V6Ir3Ni2Pt (Cmmm)

V6Ir3Ni2Pt was built from V2IrPt (P4/mmm) by replacing 66.7% of the Pt by Ni in an ordered pattern.

How was it computed?
We optimised the atoms and lattice with plane-wave r2SCAN, keeping the symmetry. For comparison we relaxed it with the hybrid HSE06 and PBEsol.

Computing times, on virtual CPUs of a shared Intel Xeon server
Method | k-points | One run
r2SCAN | 9×9×4 | 3.8 min on 1 CPU
PBEsol | 9×9×4 | 2.4 min on 1 CPU
r2SCAN (second run) | 9×9×4 | 2.1 min on 1 CPU
HSE06 | 9×9×4 | 1.9 min on 12 CPUs
One run is the wall time to compute the 12-atom cell from scratch, at fixed geometry with those k-points, plus any analysis of its bands, orbitals and charges, which differs between methods.

The properties listed below are for a state with no moment on Ni. HSE06 tends to make a metal's bands too wide and its moments too large, so a GGA is often nearer to measurement. The density of states is a broadened average over interpolated bands, and can be 20% or more from the value at the Fermi level itself.

Where are the atoms?
The crystal is orthorhombic (Cmmm). Its primitive cell in extended XYZ format, in Å:
12
Lattice="2.661 2.661 0 -2.6583 5.3193 0 0 0 7.4312" pbc="T T T"
V -2.635 5.296 1.877
V 0.001 2.66 1.831
V -0.021 5.343 1.877
V -2.635 5.296 5.555
V 0.001 2.66 5.6
V -0.021 5.343 5.555
Ir -1.327 6.649 0
Ir 1.331 3.991 0
Ir -1.329 3.99 0
Ni -1.303 6.625 3.716
Ni -1.354 4.015 3.716
Pt 1.331 3.991 3.716

What does the calculation predict?
Property | Method and value
Formation energy (eV/atom) | r2SCAN gives −0.423, HSE06 gives −0.429, PBEsol gives −0.400
Volume per atom (Å³) | r2SCAN gives 13.15, HSE06 gives 13.01, PBEsol gives 12.95
Bulk modulus (GPa) | PBEsol gives 264
Density of states within 0.4 eV of E_F (states/eV per atom) | r2SCAN gives 0.92, HSE06 gives 0.63, PBEsol gives 0.96
Shear modulus (GPa) | PBEsol gives 125

It has no band gap in r2SCAN, and the states at the Fermi level are mainly V d. It has none in HSE06 either.

What is known of its stability?
At 0 K, r2SCAN finds no imaginary vibration at the zone centre. Its r2SCAN energy of mixing from V2IrPt and V2IrNi in the P4/mmm structure is −14 meV/atom.